Computed properties of CuPt2NiAl4 (Pmmm)

CuPt2NiAl4 was modelled from Pt3NiAl4 (P4/mmm; itself made from PtAl by substitution) by replacing 33.3% of the Pt by Cu in an ordered pattern.

Structure relaxed by r2SCAN in our DFT code. Relaxed separately: the hybrid HSE06 (our DFT code), the machine-learned potential MACE-MPA-0 and optB88-vdW (VASP).

Computing times, on virtual CPUs of a shared AMD EPYC server
Method | k-points | One run
r2SCAN (our DFT code) | 6×6×12 | 70 s on 1 CPU
r2SCAN (VASP) | 6×6×12 | not given
optB88-vdW (VASP) | 6×6×12 | not given
r2SCAN+rVV10 (VASP) | 6×6×12 | not given
MS-B86bl (VASP) | 6×6×12 | not given
HSE06 (our DFT code) | 5×5×10 | 52 s on 4 CPUs
MACE-MPA-0 | n/a | under 1 s on 1 CPU
One run is the wall time to compute the 8-atom cell from scratch, at fixed geometry with those k-points, plus any analysis of its bands, orbitals and charges, which differs between methods.

r2SCAN: This metal's shear constants change too much with the k-mesh or smearing to give. The properties listed below are for a state with no moment on Ni. HSE06 tends to make a metal's bands too wide and its moments too large, so a GGA is often nearer to measurement. The density of states is a broadened average over interpolated bands, and can be 20% or more from the value at the Fermi level itself.

Formation energy (eV/atom): r2SCAN gives −0.733, HSE06 gives −0.798, MACE-MPA-0 gives −0.693, optB88-vdW gives −0.691
Volume per atom (Å³): r2SCAN gives 13.37, HSE06 gives 13.43, MACE-MPA-0 gives 13.60, optB88-vdW gives 13.73
Bulk modulus (GPa): r2SCAN gives 176, MACE-MPA-0 gives 173
Density of states within 0.4 eV of E_F (states/eV per atom): r2SCAN gives 0.28, HSE06 gives 0.26, optB88-vdW gives 0.30

It has no band gap in r2SCAN. It has none in HSE06 either. The force field EAM has no result, as it relaxes the crystal to another structure.

At 0 K, PBEsol in our DFT code finds no imaginary vibration at the zone centre. Its r2SCAN energy of mixing from Pt3NiAl4 and Cu3NiAl4 in the P4/mmm structure is −17 meV/atom.

data_CuPt2NiAl4
_symmetry_space_group_name_H-M 'Pmmm'
_symmetry_Int_Tables_number 47
_cell_length_a 3
_cell_length_b 5.924
_cell_length_c 6.016
_cell_angle_alpha 90
_cell_angle_beta 90
_cell_angle_gamma 90
loop_
_atom_site_label
_atom_site_fract_x
_atom_site_fract_y
_atom_site_fract_z
Al1 0 0.236 0.2447
Ni1 0.5 0 0
Cu1 0.5 0 0.5
Pt1 0.5 0.5 0.5
Pt2 0.5 0.5 0